Relaxed structures: In2TeSe

In In2TeSe, one Se atom in 7 was replaced by P, S or Cl. All runs used one cell of 28 atoms, in which the atoms and the lattice relaxed.

In2TeSe (R-3m), relaxed in PBEsol (VASP):
{"group": "R-3m", "cell": {"a": 4.254, "c": 20.546}, "sites": [["In", "6c", 0, 0, 0.2556], ["Se", "3a", 0, 0, 0], ["Te", "3b", 0, 0, 0.5]]}

P substituting for Se in In2TeSe (R-3m), 1 in 7, relaxed in r2SCAN (VASP):
{"group": "R-3", "cell": {"a": 11.28, "c": 20.774}, "sites": [["In", "6c", 0, 0, 0.2553], ["In", "18f", 0.0416, 0.8179, 0.924], ["In", "18f", 0.0484, 0.8098, 0.4114], ["P", "3a", 0, 0, 0], ["Se", "18f", 0.0491, 0.8102, 0.667], ["Te", "3b", 0, 0, 0.5], ["Te", "18f", 0.0432, 0.8045, 0.1688]]}

P substituting for Se in In2TeSe (R-3m), 1 in 7, relaxed in PBEsol (VASP):
{"group": "R-3", "cell": {"a": 11.174, "c": 20.534}, "sites": [["In", "6c", 0, 0, 0.2554], ["In", "18f", 0.0413, 0.8175, 0.9242], ["In", "18f", 0.0487, 0.8099, 0.411], ["P", "3a", 0, 0, 0], ["Se", "18f", 0.0495, 0.8102, 0.667], ["Te", "3b", 0, 0, 0.5], ["Te", "18f", 0.0431, 0.804, 0.1687]]}

S substituting for Se in In2TeSe (R-3m), 1 in 7, relaxed in r2SCAN (VASP):
{"group": "R-3", "cell": {"a": 11.334, "c": 20.763}, "sites": [["In", "6c", 0, 0, 0.2553], ["In", "18f", 0.0456, 0.2321, 0.9232], ["In", "18f", 0.0484, 0.239, 0.4116], ["S", "3a", 0, 0, 0], ["Se", "18f", 0.0478, 0.2389, 0.6665], ["Te", "3b", 0, 0, 0.5], ["Te", "18f", 0.0467, 0.238, 0.1666]]}

S substituting for Se in In2TeSe (R-3m), 1 in 7, relaxed in PBEsol (VASP):
{"group": "R-3", "cell": {"a": 11.229, "c": 20.476}, "sites": [["In", "6c", 0, 0, 0.2556], ["In", "18f", 0.0454, 0.2317, 0.9235], ["In", "18f", 0.0484, 0.2388, 0.4111], ["S", "3a", 0, 0, 0], ["Se", "18f", 0.0481, 0.2388, 0.6666], ["Te", "3b", 0, 0, 0.5], ["Te", "18f", 0.0464, 0.2381, 0.1668]]}

Cl substituting for Se in In2TeSe (R-3m), 1 in 7, relaxed in r2SCAN (VASP):
{"group": "R-3", "cell": {"a": 11.449, "c": 20.807}, "sites": [["Cl", "3a", 0, 0, 0], ["In", "6c", 0, 0, 0.2542], ["In", "18f", 0.0487, 0.2389, 0.412], ["In", "18f", 0.0545, 0.2526, 0.9207], ["Se", "18f", 0.0404, 0.2311, 0.6664], ["Te", "3b", 0, 0, 0.5], ["Te", "18f", 0.0531, 0.2381, 0.1634]]}

Cl substituting for Se in In2TeSe (R-3m), 1 in 7, relaxed in PBEsol (VASP):
{"group": "R-3", "cell": {"a": 11.338, "c": 20.497}, "sites": [["Cl", "3a", 0, 0, 0], ["In", "6c", 0, 0, 0.2552], ["In", "18f", 0.048, 0.8092, 0.4117], ["In", "18f", 0.0539, 0.8026, 0.9212], ["Se", "18f", 0.0424, 0.8086, 0.6661], ["Te", "3b", 0, 0, 0.5], ["Te", "18f", 0.0523, 0.8151, 0.1638]]}
